Relaxed structures: Hf2ZrTiO8

In Hf2ZrTiO8, every Hf atom was replaced by Si or Ge. Each began in the structure of Hf2ZrTiO8, and the atoms and the lattice relaxed within its symmetry.

Hf2ZrTiO8 (Imm2), relaxed in HSE06:
{"group": "Imm2", "cell": {"a": 6.752, "b": 6.767, "c": 6.326}, "sites": [["Hf", "2a", 0, 0, 0.7493], ["Hf", "2b", 0, 0.5, 0.4997], ["O", "4c", 0.1965, 0.5, 0.2511], ["O", "4c", 0.202, 0.5, 0.749], ["O", "4d", 0, 0.1889, 0.0141], ["O", "4d", 0, 0.1897, 0.4866], ["Ti", "2a", 0, 0, 0.2492], ["Zr", "2b", 0, 0.5, 0.0001]]}

Hf2ZrTiO8 (Imm2), relaxed in r2SCAN:
{"group": "Imm2", "cell": {"a": 6.762, "b": 6.777, "c": 6.333}, "sites": [["Hf", "2a", 0, 0, 0.7491], ["Hf", "2b", 0, 0.5, 0.4999], ["O", "4c", 0.197, 0.5, 0.2519], ["O", "4c", 0.2024, 0.5, 0.7483], ["O", "4d", 0, 0.1893, 0.0132], ["O", "4d", 0, 0.1905, 0.4877], ["Ti", "2a", 0, 0, 0.249], ["Zr", "2b", 0, 0.5, 0]]}

Si2ZrTiO8 (Imm2), unstable to distortion according to a learned potential, relaxed in HSE06:
{"group": "Imm2", "cell": {"a": 6.182, "b": 6.382, "c": 5.858}, "sites": [["O", "4c", 0.1947, 0.5, 0.7126], ["O", "4c", 0.1967, 0.5, 0.2828], ["O", "4d", 0, 0.1842, 0.9778], ["O", "4d", 0, 0.1866, 0.5204], ["Si", "2a", 0, 0, 0.7596], ["Si", "2b", 0, 0.5, 0.5018], ["Ti", "2a", 0, 0, 0.2504], ["Zr", "2b", 0, 0.5, 0.0009]]}

Si2ZrTiO8 (Imm2), unstable to distortion according to a learned potential, relaxed in PBEsol:
{"group": "Imm2", "cell": {"a": 6.184, "b": 6.379, "c": 5.889}, "sites": [["O", "4c", 0.1952, 0.5, 0.7125], ["O", "4c", 0.1974, 0.5, 0.2823], ["O", "4d", 0, 0.1849, 0.9776], ["O", "4d", 0, 0.1877, 0.5204], ["Si", "2a", 0, 0, 0.7599], ["Si", "2b", 0, 0.5, 0.5018], ["Ti", "2a", 0, 0, 0.2515], ["Zr", "2b", 0, 0.5, 0.0013]]}

Si2ZrTiO8 (Imm2), unstable to distortion according to a learned potential, relaxed in r2SCAN:
{"group": "Imm2", "cell": {"a": 6.186, "b": 6.39, "c": 5.887}, "sites": [["O", "4c", 0.1947, 0.5, 0.7118], ["O", "4c", 0.1971, 0.5, 0.2831], ["O", "4d", 0, 0.1845, 0.9768], ["O", "4d", 0, 0.1872, 0.5211], ["Si", "2a", 0, 0, 0.7602], ["Si", "2b", 0, 0.5, 0.5018], ["Ti", "2a", 0, 0, 0.2513], ["Zr", "2b", 0, 0.5, 0.0013]]}

Ge2ZrTiO8 (Imm2), relaxed in HSE06:
{"group": "Imm2", "cell": {"a": 6.381, "b": 6.506, "c": 6.026}, "sites": [["Ge", "2a", 0, 0, 0.7554], ["Ge", "2b", 0, 0.5, 0.5017], ["O", "4c", 0.1985, 0.5, 0.7265], ["O", "4c", 0.1988, 0.5, 0.2707], ["O", "4d", 0, 0.1863, 0.9926], ["O", "4d", 0, 0.1899, 0.5084], ["Ti", "2a", 0, 0, 0.2471], ["Zr", "2b", 0, 0.5, 0.9993]]}

Ge2ZrTiO8 (Imm2), relaxed in PBEsol:
{"group": "Imm2", "cell": {"a": 6.394, "b": 6.514, "c": 6.059}, "sites": [["Ge", "2a", 0, 0, 0.7561], ["Ge", "2b", 0, 0.5, 0.502], ["O", "4c", 0.1987, 0.5, 0.7272], ["O", "4c", 0.1989, 0.5, 0.2695], ["O", "4d", 0, 0.1868, 0.9934], ["O", "4d", 0, 0.1902, 0.5076], ["Ti", "2a", 0, 0, 0.2477], ["Zr", "2b", 0, 0.5, 0.999]]}

Ge2ZrTiO8 (Imm2), relaxed in r2SCAN:
{"group": "Imm2", "cell": {"a": 6.388, "b": 6.516, "c": 6.053}, "sites": [["Ge", "2a", 0, 0, 0.756], ["Ge", "2b", 0, 0.5, 0.5018], ["O", "4c", 0.1984, 0.5, 0.7259], ["O", "4c", 0.1991, 0.5, 0.2709], ["O", "4d", 0, 0.1865, 0.9919], ["O", "4d", 0, 0.1904, 0.5088], ["Ti", "2a", 0, 0, 0.2477], ["Zr", "2b", 0, 0.5, 0.9994]]}

Ge2ZrTiO8 (Imm2), held on the lattice of Hf2ZrTiO8, relaxed in HSE06:
{"group": "Imm2", "cell": {"a": 6.752, "b": 6.767, "c": 6.326}, "sites": [["Ge", "2a", 0, 0, 0.7515], ["Ge", "2b", 0, 0.5, 0.5042], ["O", "4c", 0.1898, 0.5, 0.2704], ["O", "4c", 0.1934, 0.5, 0.7295], ["O", "4d", 0, 0.1817, 0.9931], ["O", "4d", 0, 0.1826, 0.5097], ["Ti", "2a", 0, 0, 0.2387], ["Zr", "2b", 0, 0.5, 0]]}

Ge2ZrTiO8 (Imm2), held on the lattice of Hf2ZrTiO8, relaxed in PBEsol:
{"group": "Imm2", "cell": {"a": 6.752, "b": 6.76, "c": 6.306}, "sites": [["Ge", "2a", 0, 0, 0.7545], ["Ge", "2b", 0, 0.5, 0.5043], ["O", "4c", 0.1914, 0.5, 0.2684], ["O", "4c", 0.1941, 0.5, 0.7305], ["O", "4d", 0, 0.1832, 0.9939], ["O", "4d", 0, 0.1834, 0.5072], ["Ti", "2a", 0, 0, 0.2421], ["Zr", "2b", 0, 0.5, 0.9991]]}

Ge2ZrTiO8 (Imm2), held on the lattice of Hf2ZrTiO8, relaxed in r2SCAN:
{"group": "Imm2", "cell": {"a": 6.762, "b": 6.777, "c": 6.333}, "sites": [["Ge", "2a", 0, 0, 0.7541], ["Ge", "2b", 0, 0.5, 0.5043], ["O", "4c", 0.1907, 0.5, 0.2703], ["O", "4c", 0.1937, 0.5, 0.7287], ["O", "4d", 0, 0.1827, 0.9918], ["O", "4d", 0, 0.1831, 0.5093], ["Ti", "2a", 0, 0, 0.2415], ["Zr", "2b", 0, 0.5, 0.9998]]}
